Relaxed structures: In3As2Sb

The amount of Se in In3As2Sb was varied, by putting it in place of one As atom (site 2 of 3) in cells of 24 and 12 atoms. In each cell the atoms and the lattice relaxed.

In3As2Sb (Pmm2), relaxed in SOGGA (VASP):
{"group": "Pmm2", "cell": {"a": 4.392, "b": 13.212, "c": 6.197}, "sites": [["As", "1a", 0, 0, 0.9979], ["As", "1d", 0.5, 0.5, 0.5007], ["As", "2g", 0, 0.3397, 0.0018], ["In", "1b", 0, 0.5, 0.2606], ["In", "1c", 0.5, 0, 0.76], ["In", "2g", 0, 0.1691, 0.2266], ["In", "2h", 0.5, 0.3437, 0.7616], ["Sb", "2h", 0.5, 0.1716, 0.5005]]}

In3As2Sb (Pmm2), relaxed in r2SCAN+SOC (our DFT code):
{"group": "Pmm2", "cell": {"a": 4.425, "b": 13.3, "c": 6.249}, "sites": [["As", "1a", 0, 0, 0.9979], ["As", "1d", 0.5, 0.5, 0.5008], ["As", "2g", 0, 0.3396, 0.0016], ["In", "1b", 0, 0.5, 0.2603], ["In", "1c", 0.5, 0, 0.7605], ["In", "2g", 0, 0.1691, 0.2271], ["In", "2h", 0.5, 0.3436, 0.7613], ["Sb", "2h", 0.5, 0.1714, 0.5002]]}

In3As2Sb (Pmm2), relaxed in HSE06 (our DFT code) (doubtful: the k-mesh, or the interpolation on it, may be too coarse):
{"group": "Pmm2", "cell": {"a": 4.426, "b": 13.244, "c": 6.2}, "sites": [["As", "1a", 0, 0, 0.9976], ["As", "1d", 0.5, 0.5, 0.4997], ["As", "2g", 0, 0.3392, 0.0007], ["In", "1b", 0, 0.5, 0.259], ["In", "1c", 0.5, 0, 0.7614], ["In", "2g", 0, 0.1687, 0.2309], ["In", "2h", 0.5, 0.343, 0.7602], ["Sb", "2h", 0.5, 0.1711, 0.4994]]}

Se substituting for As (site 2 of 3) in In3As2Sb (Pmm2), 12.5% Se, relaxed in r2SCAN (our DFT code):
24
Lattice="-4.4487 -0.0017 -6.2595 4.4487 -0.0017 -6.2595 0 -13.413 -0.0037" pbc="T T T"
Se 0 -4.564 -12.499
In 0 -11.148 -11.127
In 0 -2.185 -11.065
In 0 -6.809 -10.861
Sb -2.207 -11.115 -9.399
Sb 2.207 -11.115 -9.399
As -2.231 -6.714 -9.375
As 2.231 -6.714 -9.375
In -2.215 -13.397 -7.76
In 2.215 -13.397 -7.76
In -2.215 -8.823 -7.757
In 2.215 -8.823 -7.757
In -2.14 -4.608 -7.796
In 2.14 -4.608 -7.796
As 0 -13.403 -6.274
As 0 -8.871 -6.252
As 0 -4.557 -6.207
In 0 -11.147 -4.819
In 0 -2.243 -4.842
In 0 -6.739 -4.633
Sb -2.215 -2.289 -3.123
Sb 2.215 -2.289 -3.123
As 0 -13.401 -0.04
As 0 -8.871 -0.02

Se substituting for As (site 2 of 3) in In3As2Sb (Pmm2), 12.5% Se, relaxed in PBEsol (our DFT code):
24
Lattice="-4.429 0.0008 -6.2266 4.429 0.0008 -6.2266 0 -13.35 0.0018" pbc="T T T"
Se 0 -4.537 -12.438
In 0 -11.091 -11.054
In 0 -2.176 -10.997
In 0 -6.768 -10.798
Sb -2.201 -11.06 -9.344
Sb 2.201 -11.06 -9.344
In -2.131 -4.581 -7.758
In 2.131 -4.581 -7.758
In -2.204 -13.328 -7.71
In 2.204 -13.328 -7.71
In -2.203 -8.779 -7.711
In 2.203 -8.779 -7.711
As 0 -13.335 -6.236
As 0 -8.832 -6.216
As 0 -4.532 -6.173
In 0 -11.092 -4.789
In 0 -2.229 -4.822
In 0 -6.707 -4.613
As -2.205 -6.684 -3.102
As 2.205 -6.684 -3.102
Sb -2.198 -2.273 -3.104
Sb 2.198 -2.273 -3.104
As 0 -13.339 -0.032
As 0 -8.829 -0.016

Se substituting for As (site 2 of 3) in In3As2Sb (Pmm2), 12.5% Se, relaxed in SOGGA (VASP):
24
Lattice="-4.4141 0.0006 -6.2012 4.4141 0.0006 -6.2012 0 -13.3061 0.0013" pbc="T T T"
Se 0 -4.527 -12.387
In 0 -11.054 -11.017
In 0 -2.174 -10.959
In 0 -6.748 -10.754
Sb -2.19 -11.023 -9.307
Sb 2.19 -11.023 -9.307
In -2.197 -13.286 -7.68
In 2.197 -13.286 -7.68
In -2.195 -8.749 -7.68
In 2.195 -8.749 -7.68
In -2.124 -4.568 -7.721
In 2.124 -4.568 -7.721
As 0 -13.289 -6.21
As 0 -8.801 -6.19
As 0 -4.515 -6.144
In 0 -11.054 -4.769
In 0 -2.217 -4.799
In 0 -6.684 -4.591
As -2.199 -6.661 -3.09
As 2.199 -6.661 -3.09
Sb -2.193 -2.268 -3.091
Sb 2.193 -2.268 -3.091
As 0 -13.297 -0.034
As 0 -8.799 -0.019

Se substituting for As (site 2 of 3) in In3As2Sb (Pmm2), 12.5% Se, relaxed in r2SCAN+SOC (our DFT code):
24
Lattice="-4.4468 -0.002 -6.2581 4.4468 -0.002 -6.2581 0 -13.4094 -0.0043" pbc="T T T"
Se 0 -4.563 -12.497
In 0 -11.146 -11.125
In 0 -2.184 -11.063
In 0 -6.808 -10.859
Sb -2.206 -11.112 -9.397
Sb 2.206 -11.112 -9.397
As -2.23 -6.712 -9.373
As 2.23 -6.712 -9.373
In -2.214 -13.394 -7.759
In 2.214 -13.394 -7.759
In -2.214 -8.821 -7.756
In 2.214 -8.821 -7.756
In -2.139 -4.607 -7.794
In 2.139 -4.607 -7.794
As 0 -13.4 -6.272
As 0 -8.869 -6.251
As 0 -4.556 -6.205
In 0 -11.144 -4.819
In 0 -2.244 -4.84
In 0 -6.737 -4.633
Sb -2.214 -2.288 -3.122
Sb 2.214 -2.288 -3.122
As 0 -13.397 -0.04
As 0 -8.869 -0.02

Se substituting for As (site 2 of 3) in In3As2Sb (Pmm2), 12.5% Se, relaxed in HSE06 (our DFT code) (doubtful: the reference from which the result counts may be unsound):
24
Lattice="-4.4383 0.0004 -6.2647 4.4383 0.0004 -6.2647 0 -13.4344 0.0008" pbc="T T T"
Se 0 -4.559 -12.503
In 0 -11.164 -11.114
In 0 -2.177 -11.059
In 0 -6.818 -10.864
In -2.208 -13.414 -7.768
In 2.208 -13.414 -7.768
In -2.207 -8.839 -7.762
In 2.207 -8.839 -7.762
In -2.132 -4.61 -7.807
In 2.132 -4.61 -7.807
As 0 -13.42 -6.275
As 0 -8.888 -6.249
As 0 -4.56 -6.207
In 0 -2.243 -4.863
In 0 -11.164 -4.835
In 0 -6.748 -4.65
Sb -2.224 -11.132 -3.137
Sb 2.224 -11.132 -3.137
As -2.206 -6.725 -3.112
As 2.206 -6.725 -3.112
Sb -2.197 -2.29 -3.122
Sb 2.197 -2.29 -3.122
As 0 -13.418 -0.032
As 0 -8.892 -0.009

Se substituting for As (site 2 of 3) in In3As2Sb (Pmm2), 25% Se, relaxed in r2SCAN (our DFT code):
12
Lattice="-4.4913 0 0 0 0.0007 -6.2634 0 -13.4927 0.0014" pbc="T T T"
Se 0 -4.58 -6.196
In 0 -11.209 -4.855
In 0 -2.16 -4.805
In 0 -6.878 -4.594
Sb -2.246 -11.179 -3.166
As -2.246 -6.76 -3.107
Sb -2.246 -2.295 -3.114
In -2.246 -13.452 -1.504
In -2.246 -8.893 -1.5
In -2.246 -4.636 -1.53
As 0 -13.459 -0.046
As 0 -8.945 -0.024

Se substituting for As (site 2 of 3) in In3As2Sb (Pmm2), 25% Se, relaxed in PBEsol (our DFT code):
12
Lattice="-4.4778 0 0 0 0.0023 -6.2296 0 -13.3996 0.0049" pbc="T T T"
Se 0 -4.544 -6.165
In 0 -11.133 -4.82
In 0 -2.151 -4.777
In 0 -6.824 -4.565
Sb -2.239 -11.101 -3.147
As -2.239 -6.715 -3.094
Sb -2.239 -2.275 -3.1
In -2.239 -13.358 -1.489
In -2.239 -8.83 -1.485
In -2.239 -4.601 -1.52
As 0 -13.371 -0.045
As 0 -8.882 -0.022

Se substituting for As (site 2 of 3) in In3As2Sb (Pmm2), 25% Se, relaxed in SOGGA (VASP):
12
Lattice="-4.4644 0 0 0 0.0021 -6.1974 0 -13.362 0.0045" pbc="T T T"
Se 0 -4.536 -6.131
In 0 -11.099 -4.799
In 0 -2.146 -4.755
In 0 -6.805 -4.543
Sb -2.232 -11.069 -3.131
As -2.232 -6.692 -3.08
Sb -2.232 -2.274 -3.081
In -2.232 -13.323 -1.481
In -2.232 -8.802 -1.48
In -2.232 -4.589 -1.504
As 0 -13.332 -0.044
As 0 -8.855 -0.024

Se substituting for As (site 2 of 3) in In3As2Sb (Pmm2), 25% Se, relaxed in r2SCAN+SOC (our DFT code):
12
Lattice="-4.4905 0 0 0 0.0011 -6.2613 0 -13.4864 0.0022" pbc="T T T"
Se 0 -4.578 -6.194
In 0 -11.203 -4.851
In 0 -2.16 -4.804
In 0 -6.875 -4.591
Sb -2.245 -11.174 -3.164
As -2.245 -6.757 -3.106
Sb -2.245 -2.293 -3.113
In -2.245 -13.446 -1.501
In -2.245 -8.888 -1.498
In -2.245 -4.633 -1.53
As 0 -13.453 -0.044
As 0 -8.94 -0.023

Se substituting for As (site 2 of 3) in In3As2Sb (Pmm2), 25% Se, relaxed in HSE06 (VASP) (doubtful: the reference from which the result counts may be unsound):
12
Lattice="-4.4856 0 0 0 0.0021 -6.2609 0 -13.4834 0.0043" pbc="T T T"
Se 0 -4.573 -6.194
In 0 -11.201 -4.846
In 0 -2.156 -4.802
In 0 -6.872 -4.593
Sb -2.243 -11.173 -3.16
As -2.243 -6.755 -3.103
Sb -2.243 -2.291 -3.114
In -2.243 -13.444 -1.501
In -2.243 -8.888 -1.499
In -2.243 -4.629 -1.53
As 0 -13.45 -0.042
As 0 -8.941 -0.021
